Trigonal GaAl6BN8 from first principles

This crystal was modelled from InAl6BN8 (P3m1; itself made from AlN by substitution) by replacing In by Ga.

Structure relaxed by HSE06 in our DFT code. Relaxed separately: r2SCAN (our DFT code) and the machine-learned potential PET-OMat-S.

Computing times, on virtual CPUs of a shared AMD EPYC server
Method | k-points | One run
HSE06 (our DFT code) | 10×10×1 | 70 s on 2 CPUs
r2SCAN (our DFT code) | 10×10×1 | 28 s on 1 CPU
DD-r2SCANH (VASP) | 5×5×1 | not given
HSE06+BSE (VASP) | 9×9×1 | not given
PET-OMat-S | n/a | under 1 s on 1 CPU
One run is the wall time to compute the 16-atom cell from scratch, at fixed geometry with those k-points, plus any analysis of its bands, orbitals and charges, which differs between methods. One run of DD-r2SCANH (VASP) leaves out the run for its permittivity. The time of a method with +BSE in its name includes its semilocal bands and screening, but not the run whose gap it borrows.

A machine-learned potential finds that this structure, once disturbed, distorts and gains at least 68 meV per atom. The hardness isn't simulated, but is estimated as 0.151 times the shear modulus, by Teter's empirical rule. In tests on known covalent crystals, that was typically within 20% of the measured hardness, and at times 50% off. It leaves out the hardening of real samples by alloying, dopants and other defects.

The crystal is trigonal (P3m1). Its primitive cell in POSCAR format:
GaAl6BN8
1.0
3.0595 0 0
-1.5298 2.6496 0
0 0 19.6789
B N Al Ga
1 8 6 1
Direct
0 0 0.8827
0 0 0.212
0.6667 0.3333 0.0844
0 0 0.4741
0.6667 0.3333 0.3392
0 0 0.7287
0.6667 0.3333 0.6012
0 0 0.9592
0.6667 0.3333 0.857
0 0 0.1162
0.6667 0.3333 0.2435
0.6667 0.3333 0.5053
0 0 0.6329
0.6667 0.3333 0.7603
0.6667 0.3333 0.9884
0 0 0.375

Property | HSE06 | r2SCAN | PET-OMat-S
Band gap (eV) | 4.92 | 4.03 | n/a
Formation energy (eV/atom) | −1.214 | −1.330 | −1.184
Volume per atom (Å³) | 9.97 | 10.01 | 10.23
Bulk modulus (GPa) | n/a | n/a | 196
Vickers hardness estimate (GPa) | n/a | n/a | 12.1

In HSE06 the gap is direct. Excitons were added by the Bethe-Salpeter equation (HSE06+BSE, in VASP), on PBEsol bands moved rigidly to the gap of HSE06. The equation's k-mesh and limited bands can put its refractive index 5% off, or 10% near the absorption edge. HSE06's gap is often 1 to 3 eV too narrow in a wide-gap crystal, and about 1 eV in a thin film, which puts the excitons too low by as much, and an index up to 15% too high. In HSE06+BSE, the mean refractive index at 589 nm is 2.27.

At 0 K, PBEsol in our DFT code finds no imaginary vibration at the zone centre, though PET-OMat-S finds it unstable, with imaginary vibration in a supercell of 64 atoms (down to 309i cm⁻¹).